Relaxed structures: MnCo3Se4

In MnCo3Se4, a fraction x of the Co atoms was replaced by Zn. Every composition used one cell of 8 atoms with 3 of these sites, and the atoms and the lattice relaxed.

MnCo3Se4 (P-43m), spin-polarized, relaxed in LDA (VASP) (doubtful):
{"group": "P-43m", "cell": {"a": 5.167}, "sites": [["Co", "3c", 0, 0.5, 0.5], ["Mn", "1b", 0.5, 0.5, 0.5], ["Se", "4e", 0.2459, 0.2459, 0.2459]]}

MnCo3Se4 (P-43m), spin-polarized, relaxed in HSE06 (our DFT code) (doubtful):
{"group": "P-43m", "cell": {"a": 5.801}, "sites": [["Co", "3c", 0, 0.5, 0.5], ["Mn", "1b", 0.5, 0.5, 0.5], ["Se", "4e", 0.2462, 0.2462, 0.2462]]}

MnZnCo2Se4 (P-42m), spin-polarized, relaxed in PBEsol (our DFT code) (doubtful):
{"group": "P-42m", "cell": {"a": 5.303, "c": 5.604}, "sites": [["Co", "2f", 0, 0.5, 0.5], ["Mn", "1b", 0.5, 0.5, 0.5], ["Se", "4n", 0.24, 0.24, 0.7359], ["Zn", "1d", 0.5, 0.5, 0]]}

MnZnCo2Se4 (P-42m), spin-polarized, relaxed in HSE06 (our DFT code):
{"group": "P-42m", "cell": {"a": 5.798, "c": 5.786}, "sites": [["Co", "2f", 0, 0.5, 0.5], ["Mn", "1b", 0.5, 0.5, 0.5], ["Se", "4n", 0.2455, 0.2455, 0.7528], ["Zn", "1d", 0.5, 0.5, 0]]}

MnZn2CoSe4 (P-42m), spin-polarized, relaxed in PBEsol (our DFT code) (doubtful):
{"group": "P-42m", "cell": {"a": 5.662, "c": 5.293}, "sites": [["Co", "1d", 0.5, 0.5, 0], ["Mn", "1b", 0.5, 0.5, 0.5], ["Se", "4n", 0.2531, 0.2531, 0.2288], ["Zn", "2f", 0, 0.5, 0.5]]}

MnZn3Se4 (P-43m), spin-polarized, relaxed in PBEsol (our DFT code):
{"group": "P-43m", "cell": {"a": 5.648}, "sites": [["Mn", "1b", 0.5, 0.5, 0.5], ["Se", "4e", 0.2417, 0.2417, 0.2417], ["Zn", "3c", 0, 0.5, 0.5]]}

MnZn3Se4 (P-43m), spin-polarized, relaxed in LDA (VASP):
{"group": "P-43m", "cell": {"a": 5.56}, "sites": [["Mn", "1b", 0.5, 0.5, 0.5], ["Se", "4e", 0.2391, 0.2391, 0.2391], ["Zn", "3c", 0, 0.5, 0.5]]}

MnZn3Se4 (P-43m), spin-polarized, relaxed in HSE06 (our DFT code):
{"group": "P-43m", "cell": {"a": 5.801}, "sites": [["Mn", "1b", 0.5, 0.5, 0.5], ["Se", "4e", 0.247, 0.247, 0.247], ["Zn", "3c", 0, 0.5, 0.5]]}
